Relaxed structures: ScPtSn

In ScPtSn, every Pt atom was replaced by Cu, Pd or Au. Each began in the structure of ScPtSn, and the atoms and the lattice relaxed within its symmetry.

ScPtSn (P63mc), relaxed in optPBE-vdW (VASP):
{"group": "P6_3mc", "cell": {"a": 4.54, "c": 6.927}, "sites": [["Pt", "2b", "1/3", "2/3", 0.1785], ["Sc", "2a", 0, 0, 0.004], ["Sn", "2b", "1/3", "2/3", 0.7742]]}

ScCuSn (P63mc), relaxed in r2SCAN (our DFT code):
{"group": "P6_3mc", "cell": {"a": 4.379, "c": 6.893}, "sites": [["Cu", "2b", "1/3", "2/3", 0.1722], ["Sc", "2a", 0, 0, 0.0081], ["Sn", "2b", "1/3", "2/3", 0.7764]]}

ScCuSn (P63mc), relaxed in PBEsol (our DFT code):
{"group": "P6_3mc", "cell": {"a": 4.354, "c": 6.772}, "sites": [["Cu", "2b", "1/3", "2/3", 0.1763], ["Sc", "2a", 0, 0, 0.0059], ["Sn", "2b", "1/3", "2/3", 0.7745]]}

ScCuSn (P63mc), relaxed in optPBE-vdW (VASP):
{"group": "P6_3mc", "cell": {"a": 4.428, "c": 6.915}, "sites": [["Cu", "2b", "1/3", "2/3", 0.1745], ["Sc", "2a", 0, 0, 0.0069], ["Sn", "2b", "1/3", "2/3", 0.7753]]}

ScPdSn (P63mc), relaxed in PBEsol (our DFT code):
{"group": "P6_3mc", "cell": {"a": 4.542, "c": 6.435}, "sites": [["Pd", "2b", "1/3", "2/3", 0.2018], ["Sc", "2a", 0, 0, 0.4946], ["Sn", "2b", "1/3", "2/3", 0.7603]]}

ScPdSn (P63mc), relaxed in optPBE-vdW (VASP):
{"group": "P6_3mc", "cell": {"a": 4.594, "c": 6.658}, "sites": [["Pd", "2b", "1/3", "2/3", 0.1941], ["Sc", "2a", 0, 0, 0.4969], ["Sn", "2b", "1/3", "2/3", 0.7656]]}

ScAuSn (P63mc), relaxed in optPBE-vdW (VASP):
{"group": "P6_3mc", "cell": {"a": 4.597, "c": 7.23}, "sites": [["Au", "2b", "1/3", "2/3", 0.1686], ["Sc", "2a", 0, 0, 0.0095], ["Sn", "2b", "1/3", "2/3", 0.7786]]}

ScCuSn (P63mc), held on the lattice of ScPtSn, relaxed in r2SCAN (our DFT code):
{"group": "P6_3mc", "cell": {"a": 4.488, "c": 6.933}, "sites": [["Cu", "2b", "1/3", "2/3", 0.1706], ["Sc", "2a", 0, 0, 0.0097], ["Sn", "2b", "1/3", "2/3", 0.7764]]}

ScCuSn (P63mc), held on the lattice of ScPtSn, relaxed in PBEsol (our DFT code):
{"group": "P6_3mc", "cell": {"a": 4.498, "c": 6.67}, "sites": [["Cu", "2b", "1/3", "2/3", 0.1782], ["Sc", "2a", 0, 0, 0.0059], ["Sn", "2b", "1/3", "2/3", 0.7726]]}

ScCuSn (P63mc), held on the lattice of ScPtSn, relaxed in optPBE-vdW (VASP):
{"group": "P6_3mc", "cell": {"a": 4.54, "c": 6.93}, "sites": [["Cu", "2b", "1/3", "2/3", 0.1734], ["Sc", "2a", 0, 0, 0.0084], ["Sn", "2b", "1/3", "2/3", 0.7749]]}
